Relaxed structures: LuAgO2

In LuAgO2, every Lu atom was replaced by Sc, In or La. Each began in the structure of LuAgO2, and the atoms and the lattice relaxed within its symmetry.

LuAgO2 (R-3m), relaxed in r2SCAN (VASP):
{"group": "R-3m", "cell": {"a": 3.41, "c": 18.707}, "sites": [["Ag", "3a", 0, 0, 0], ["Lu", "3b", 0, 0, 0.5], ["O", "6c", 0, 0, 0.1104]]}

LuAgO2 (R-3m), relaxed in MS2 (GPAW):
{"group": "R-3m", "cell": {"a": 3.393, "c": 18.623}, "sites": [["Ag", "3a", 0, 0, 0], ["Lu", "3b", 0, 0, 0.5], ["O", "6c", 0, 0, 0.1107]]}

ScAgO2 (R-3m), relaxed in MS2 (GPAW):
{"group": "R-3m", "cell": {"a": 3.209, "c": 18.539}, "sites": [["Ag", "3a", 0, 0, 0], ["O", "6c", 0, 0, 0.1116], ["Sc", "3b", 0, 0, 0.5]]}

InAgO2 (R-3m), relaxed in MS2 (GPAW):
{"group": "R-3m", "cell": {"a": 3.278, "c": 18.93}, "sites": [["Ag", "3a", 0, 0, 0], ["In", "3b", 0, 0, 0.5], ["O", "6c", 0, 0, 0.1099]]}

LaAgO2 (R-3m), relaxed in MS2 (GPAW):
{"group": "R-3m", "cell": {"a": 3.818, "c": 18.308}, "sites": [["Ag", "3a", 0, 0, 0], ["La", "3b", 0, 0, 0.5], ["O", "6c", 0, 0, 0.1109]]}

LaAgO2 (R-3m), held on the lattice of LuAgO2, relaxed in r2SCAN (VASP):
{"group": "R-3m", "cell": {"a": 3.41, "c": 18.707}, "sites": [["Ag", "3a", 0, 0, 0], ["La", "3b", 0, 0, 0.5], ["O", "6c", 0, 0, 0.1045]]}

LaAgO2 (R-3m), held on the lattice of LuAgO2, relaxed in PBEsol (VASP):
{"group": "R-3m", "cell": {"a": 3.397, "c": 18.498}, "sites": [["Ag", "3a", 0, 0, 0], ["La", "3b", 0, 0, 0.5], ["O", "6c", 0, 0, 0.1047]]}

LaAgO2 (R-3m), held on the lattice of LuAgO2, relaxed in MS2 (GPAW):
{"group": "R-3m", "cell": {"a": 3.393, "c": 18.623}, "sites": [["Ag", "3a", 0, 0, 0], ["La", "3b", 0, 0, 0.5], ["O", "6c", 0, 0, 0.1044]]}
